Relaxed structures: YOCl

In YOCl, every Cl atom was replaced by Br or I. Each began in the structure of YOCl, and the atoms and the lattice relaxed within its symmetry.

YOCl (R-3m), relaxed in HSE06+D3 (VASP):
{"group": "R-3m", "cell": {"a": 3.776, "c": 28.325}, "sites": [["Cl", "6c", 0, 0, 0.3891], ["O", "6c", 0, 0, 0.1369], ["Y", "6c", 0, 0, 0.2168]]}

YOCl (R-3m), relaxed in rev-vdW-DF2 (VASP):
{"group": "R-3m", "cell": {"a": 3.786, "c": 27.905}, "sites": [["Cl", "6c", 0, 0, 0.3868], ["O", "6c", 0, 0, 0.1363], ["Y", "6c", 0, 0, 0.2179]]}

YOCl (R-3m), relaxed in r2SCAN+D3(BJ) (VASP):
{"group": "R-3m", "cell": {"a": 3.782, "c": 27.845}, "sites": [["Cl", "6c", 0, 0, 0.3868], ["O", "6c", 0, 0, 0.1363], ["Y", "6c", 0, 0, 0.2179]]}

YOCl (R-3m), relaxed in r2SCAN+rVV10 (VASP):
{"group": "R-3m", "cell": {"a": 3.782, "c": 27.82}, "sites": [["Cl", "6c", 0, 0, 0.3866], ["O", "6c", 0, 0, 0.1362], ["Y", "6c", 0, 0, 0.218]]}

YOCl (R-3m), relaxed in LDA (SIESTA):
{"group": "R-3m", "cell": {"a": 3.732, "c": 27.049}, "sites": [["Cl", "6c", 0, 0, 0.385], ["O", "6c", 0, 0, 0.1358], ["Y", "6c", 0, 0, 0.2189]]}

YOBr (R-3m), relaxed in HSE06+D3 (VASP):
{"group": "R-3m", "cell": {"a": 3.811, "c": 30.165}, "sites": [["Br", "6c", 0, 0, 0.3897], ["O", "6c", 0, 0, 0.1386], ["Y", "6c", 0, 0, 0.2134]]}

YOBr (R-3m), relaxed in rev-vdW-DF2 (VASP):
{"group": "R-3m", "cell": {"a": 3.82, "c": 29.713}, "sites": [["Br", "6c", 0, 0, 0.3873], ["O", "6c", 0, 0, 0.1379], ["Y", "6c", 0, 0, 0.2145]]}

YOBr (R-3m), relaxed in r2SCAN+rVV10 (VASP):
{"group": "R-3m", "cell": {"a": 3.818, "c": 29.645}, "sites": [["Br", "6c", 0, 0, 0.3873], ["O", "6c", 0, 0, 0.138], ["Y", "6c", 0, 0, 0.2145]]}

YOBr (R-3m), relaxed in LDA (SIESTA):
{"group": "R-3m", "cell": {"a": 3.761, "c": 28.889}, "sites": [["Br", "6c", 0, 0, 0.3859], ["O", "6c", 0, 0, 0.1375], ["Y", "6c", 0, 0, 0.2153]]}

YOI (R-3m), relaxed in HSE06+D3 (VASP):
{"group": "R-3m", "cell": {"a": 3.89, "c": 32.484}, "sites": [["I", "6c", 0, 0, 0.3905], ["O", "6c", 0, 0, 0.1405], ["Y", "6c", 0, 0, 0.2094]]}

YOI (R-3m), relaxed in rev-vdW-DF2 (VASP):
{"group": "R-3m", "cell": {"a": 3.899, "c": 31.933}, "sites": [["I", "6c", 0, 0, 0.388], ["O", "6c", 0, 0, 0.1398], ["Y", "6c", 0, 0, 0.2105]]}

YOI (R-3m), relaxed in r2SCAN+rVV10 (VASP):
{"group": "R-3m", "cell": {"a": 3.904, "c": 31.979}, "sites": [["I", "6c", 0, 0, 0.3884], ["O", "6c", 0, 0, 0.14], ["Y", "6c", 0, 0, 0.2103]]}

YOI (R-3m), relaxed in LDA (SIESTA):
{"group": "R-3m", "cell": {"a": 3.84, "c": 31.242}, "sites": [["I", "6c", 0, 0, 0.3872], ["O", "6c", 0, 0, 0.1395], ["Y", "6c", 0, 0, 0.2109]]}

YOBr (R-3m), held on the lattice of YOCl, relaxed in HSE06+D3 (VASP):
{"group": "R-3m", "cell": {"a": 3.776, "c": 28.344}, "sites": [["Br", "6c", 0, 0, 0.3838], ["O", "6c", 0, 0, 0.1369], ["Y", "6c", 0, 0, 0.2162]]}

YOBr (R-3m), held on the lattice of YOCl, relaxed in rev-vdW-DF2 (VASP):
{"group": "R-3m", "cell": {"a": 3.786, "c": 27.905}, "sites": [["Br", "6c", 0, 0, 0.3821], ["O", "6c", 0, 0, 0.1363], ["Y", "6c", 0, 0, 0.217]]}

YOBr (R-3m), held on the lattice of YOCl, relaxed in r2SCAN+D3(BJ) (VASP):
{"group": "R-3m", "cell": {"a": 3.782, "c": 27.843}, "sites": [["Br", "6c", 0, 0, 0.3823], ["O", "6c", 0, 0, 0.1363], ["Y", "6c", 0, 0, 0.2171]]}

YOBr (R-3m), held on the lattice of YOCl, relaxed in r2SCAN+rVV10 (VASP):
{"group": "R-3m", "cell": {"a": 3.782, "c": 27.835}, "sites": [["Br", "6c", 0, 0, 0.3821], ["O", "6c", 0, 0, 0.1363], ["Y", "6c", 0, 0, 0.2171]]}

YOBr (R-3m), held on the lattice of YOCl, relaxed in LDA (SIESTA):
{"group": "R-3m", "cell": {"a": 3.732, "c": 27.049}, "sites": [["Br", "6c", 0, 0, 0.3809], ["O", "6c", 0, 0, 0.1358], ["Y", "6c", 0, 0, 0.2178]]}
